Computed properties of CoAl3 (P42/mnm)

This crystal was derived from CoGa3 (P42/mnm) by replacing Ga by Al.

How was it computed?
GPAW relaxed the cell in PBE, with GPAW's PBE PAW data sets, plane waves to 650 eV, Gaussian smearing of 0.1 eV. A copy was also relaxed with the machine-learned potential SevenNet-l3i5.

Computing times, on virtual CPUs of a shared server
Method | k-points | One run
PBE (GPAW) | 5×5×5 | 3.6 min on 2 CPUs
SevenNet-l3i5 | n/a | 1 s on 1 CPU
One run is the wall time to compute the 16-atom cell from scratch, at fixed geometry with those k-points, plus any analysis of its bands, orbitals and charges, which differs between methods.

The density of states is a broadened average over interpolated bands, and can be 20% or more from the value at the Fermi level itself. The properties listed below are for a state with no moment on Co.

Where are the atoms?
data_CoAl3
_symmetry_space_group_name_H-M 'P42/mnm'
_symmetry_Int_Tables_number 136
_cell_length_a 6.266
_cell_length_b 6.266
_cell_length_c 6.275
_cell_angle_alpha 90
_cell_angle_beta 90
_cell_angle_gamma 90
loop_
_atom_site_label
_atom_site_fract_x
_atom_site_fract_y
_atom_site_fract_z
Co1 0.1499 0.8501 0
Al1 0 0.5 0
Al2 0.1538 0.1538 0.246

What does the calculation predict?
Property | PBE | SevenNet-l3i5
Formation energy (eV/atom) | −0.388 | −0.414
Volume per atom (Å³) | 15.40 | 15.28
Bulk modulus (GPa) | n/a | 115
Density of states within 0.4 eV of E_F (states/eV per atom) | 0.32 | n/a

It has no band gap in PBE, and the states at the Fermi level are mainly Co d.

What is known of its stability?
At 0 K, SevenNet-l3i5 finds no imaginary vibration at the zone centre.